Relaxed structures: Au4PbBi

Biaxial strain was applied to Au4PbBi in the (001) plane. Positive strain is tensile. The atoms and the rest of the lattice relaxed, so that the only stress is the imposed one.

Au4PbBi (F-43m), -1.6% biaxial strain in the (001) plane, relaxed in PBE (GPAW):
{"group": "I-4m2", "cell": {"a": 5.651, "c": 8.339}, "sites": [["Au", "8i", 0, 0.2498, 0.3749], ["Bi", "2d", 0, 0.5, 0.75], ["Pb", "2a", 0, 0, 0]]}

Au4PbBi (F-43m), -0.8% biaxial strain in the (001) plane, relaxed in PBE (GPAW):
{"group": "I-4m2", "cell": {"a": 5.697, "c": 8.236}, "sites": [["Au", "8i", 0, 0.2498, 0.375], ["Bi", "2d", 0, 0.5, 0.75], ["Pb", "2a", 0, 0, 0]]}

Au4PbBi (F-43m), +0.8% biaxial strain in the (001) plane, relaxed in PBE (GPAW):
{"group": "I-4m2", "cell": {"a": 5.789, "c": 8.015}, "sites": [["Au", "8i", 0, 0.25, 0.6249], ["Bi", "2c", 0, 0.5, 0.25], ["Pb", "2a", 0, 0, 0]]}

Au4PbBi (F-43m), +1.6% biaxial strain in the (001) plane, relaxed in PBE (GPAW):
{"group": "I-4m2", "cell": {"a": 5.835, "c": 7.92}, "sites": [["Au", "8i", 0, 0.2501, 0.3752], ["Bi", "2d", 0, 0.5, 0.75], ["Pb", "2a", 0, 0, 0]]}

Au4PbBi (F-43m), +1.6% biaxial strain in the (001) plane, other dimensions held, relaxed in PBE (GPAW):
{"group": "I-4m2", "cell": {"a": 5.835, "c": 8.122}, "sites": [["Au", "8i", 0, 0.25, 0.3752], ["Bi", "2d", 0, 0.5, 0.75], ["Pb", "2a", 0, 0, 0]]}
